Relaxed structures: SnSi7C8

Shear strain was applied to SnSi7C8 between [010] and [001]. The strain is the decrease of the right angle between them, in hundredths of a radian. Indices refer to the conventional cell of the ordered crystal (Pm). Only the atoms relaxed in the strained cells.

SnSi7C8 (Pm), relaxed in PBE (our DFT code):
{"group": "Pm", "cell": {"a": 5.472, "b": 3.152, "c": 10.356, "beta": 90.0}, "sites": [["C", "1a", 0.0001, 0, 0.4793], ["C", "1a", 0.0008, 0, 0.0022], ["C", "1a", 0.359, 0, 0.758], ["C", "1a", 0.6642, 0, 0.2477], ["C", "1b", 0.1689, 0.5, 0.2454], ["C", "1b", 0.4993, 0.5, 0.0049], ["C", "1b", 0.5, 0.5, 0.501], ["C", "1b", 0.8058, 0.5, 0.765], ["Si", "1a", 0.0006, 0, 0.1871], ["Si", "1a", 0.3375, 0, 0.9425], ["Si", "1a", 0.6635, 0, 0.4332], ["Si", "1b", 0.1698, 0.5, 0.4286], ["Si", "1b", 0.4992, 0.5, 0.1871], ["Si", "1b", 0.5015, 0.5, 0.6921], ["Si", "1b", 0.8293, 0.5, 0.9444], ["Sn", "1a", 0.0004, 0, 0.6856]]}

SnSi7C8 (Pm), relaxed in LDA (CP2K):
{"group": "Pm", "cell": {"a": 5.388, "b": 3.106, "c": 10.201, "beta": 90.0}, "sites": [["C", "1a", 0.0002, 0, 0.4813], ["C", "1a", 0.0008, 0, 0.002], ["C", "1a", 0.3571, 0, 0.7571], ["C", "1a", 0.6644, 0, 0.2479], ["C", "1b", 0.1686, 0.5, 0.2457], ["C", "1b", 0.4993, 0.5, 0.0047], ["C", "1b", 0.4999, 0.5, 0.501], ["C", "1b", 0.8082, 0.5, 0.7636], ["Si", "1a", 0.0005, 0, 0.187], ["Si", "1a", 0.3373, 0, 0.9421], ["Si", "1a", 0.6637, 0, 0.4336], ["Si", "1b", 0.1697, 0.5, 0.4292], ["Si", "1b", 0.4993, 0.5, 0.1872], ["Si", "1b", 0.5016, 0.5, 0.6916], ["Si", "1b", 0.8296, 0.5, 0.9439], ["Sn", "1a", 0.9999, 0, 0.6862]]}

SnSi7C8 (Pm), +2.25% shear strain between [010] and [001], relaxed in PBE (our DFT code):
16
Lattice="0 0.0001 -5.4719 -3.152 -0.0355 0 0.1165 10.3559 0" pbc="T T T"
C -3.15 -0.013 -5.468
Si -3.129 1.902 -5.468
C 0.044 4.964 -5.471
Sn -3.053 7.064 -5.471
C -1.552 2.523 -4.547
Si -1.532 4.421 -4.542
Si -3.038 9.725 -3.626
C 0.088 7.85 -3.509
C -1.577 0.034 -2.74
Si -1.555 1.92 -2.74
C -1.525 5.171 -2.736
Si -1.489 7.149 -2.729
C 0.022 2.566 -1.836
Si 0.046 4.486 -1.84
C -1.482 7.905 -1.064
Si -1.46 9.762 -0.935

SnSi7C8 (Pm), +2.25% shear strain between [010] and [001], relaxed in r2SCAN (our DFT code):
16
Lattice="0 0.0003 -5.4426 -3.1348 -0.0353 0 0.1159 10.3001 -0.0005" pbc="T T T"
C -3.133 -0.014 -5.439
Si -3.112 1.89 -5.439
C 0.044 4.941 -5.441
Sn -3.036 7.028 -5.442
C -1.543 2.51 -4.523
Si -1.523 4.398 -4.518
Si -3.022 9.672 -3.607
C 0.088 7.806 -3.492
C -1.568 0.033 -2.726
Si -1.546 1.91 -2.725
C -1.517 5.143 -2.721
Si -1.481 7.113 -2.714
C 0.022 2.552 -1.826
Si 0.045 4.462 -1.829
C -1.474 7.86 -1.057
Si -1.452 9.707 -0.931

SnSi7C8 (Pm), +4.5% shear strain between [010] and [001], relaxed in PBE (our DFT code):
16
Lattice="0 0.0001 -5.4719 -3.152 -0.0709 0 0.233 10.3559 0" pbc="T T T"
C -3.149 -0.049 -5.469
Si -3.106 1.866 -5.465
C 0.087 4.964 -5.469
C -1.528 2.506 -4.543
Si -1.488 4.403 -4.539
Si -2.924 9.69 -3.628
C 0.177 7.85 -3.513
C -1.577 0.016 -2.741
Si -1.533 1.902 -2.737
C -1.475 5.153 -2.734
Si -1.401 7.131 -2.732
C 0.044 2.566 -1.832
Si 0.091 4.485 -1.837
C -1.388 7.887 -1.068
Si -1.344 9.744 -0.937
Sn -2.953 7.029 -0.003

SnSi7C8 (Pm), +4.5% shear strain between [010] and [001], relaxed in r2SCAN (our DFT code):
16
Lattice="0 0.0003 -5.4426 -3.1348 -0.0705 0 0.2317 10.3001 -0.0005" pbc="T T T"
C -3.131 -0.049 -5.44
Si -3.09 1.855 -5.436
C 0.087 4.942 -5.439
C -1.519 2.493 -4.519
Si -1.48 4.38 -4.516
Si -2.908 9.637 -3.61
C -2.959 7.736 -3.497
C -1.569 0.016 -2.727
Si -1.525 1.892 -2.722
C -1.466 5.126 -2.72
Si -1.394 7.095 -2.717
C 0.044 2.552 -1.822
Si 0.09 4.462 -1.826
C -1.38 7.842 -1.061
Si -1.337 9.689 -0.933
Sn -2.937 6.992 -0.004

SnSi7C8 (Pm), +6.75% shear strain between [010] and [001], relaxed in PBE (our DFT code):
16
Lattice="0 0.0001 -5.4719 -3.152 -0.1064 0 0.3495 10.3559 0" pbc="T T T"
C -3.147 -0.084 -5.471
Si -3.083 1.83 -5.461
C 0.131 4.965 -5.465
C -1.504 2.488 -4.537
Si -1.444 4.385 -4.534
Si -2.81 9.654 -3.632
C -2.887 7.744 -3.52
C -1.578 -0.001 -2.744
Si -1.512 1.885 -2.732
C -1.424 5.135 -2.732
Si -1.314 7.113 -2.738
C 0.066 2.566 -1.826
Si 0.136 4.485 -1.832
C -1.294 7.87 -1.074
Si -1.228 9.726 -0.941
Sn -2.853 6.993 -0.009

SnSi7C8 (Pm), +6.75% shear strain between [010] and [001], relaxed in r2SCAN (our DFT code):
16
Lattice="0 0.0003 -5.4426 -3.1348 -0.1058 0 0.3476 10.3001 -0.0005" pbc="T T T"
Si -3.067 1.819 -5.432
C 0.13 4.943 -5.436
C -1.495 2.476 -4.513
Si -1.436 4.362 -4.511
Si -2.795 9.601 -3.614
C -2.87 7.702 -3.504
C -1.569 -0.001 -2.729
Si -1.504 1.874 -2.718
C -1.416 5.108 -2.717
Si -1.307 7.077 -2.723
C 0.066 2.552 -1.815
Si 0.135 4.461 -1.821
C -1.287 7.825 -1.067
Si -1.222 9.671 -0.937
C -3.13 -0.085 0
Sn -2.837 6.957 -0.01

SnSi7C8 (Pm), +6.75% shear strain between [010] and [001], relaxed in LDA (CP2K):
16
Lattice="0 0.0001 -5.3882 -3.1063 -0.1048 0 0.3444 10.2019 -0.0002" pbc="T T T"
Si -3.038 1.803 -5.378
C 0.137 4.911 -5.382
C -1.48 2.455 -4.469
Si -1.416 4.327 -4.466
Si -2.771 9.506 -3.578
C 0.26 7.725 -3.477
C -1.557 -0.004 -2.701
Si -1.488 1.857 -2.69
C -1.4 5.059 -2.691
Si -1.296 7.003 -2.695
C 0.066 2.529 -1.797
Si 0.139 4.422 -1.804
C -1.282 7.738 -1.045
Si -1.214 9.576 -0.926
C -3.105 -0.085 0
Sn -2.821 6.895 -0.011
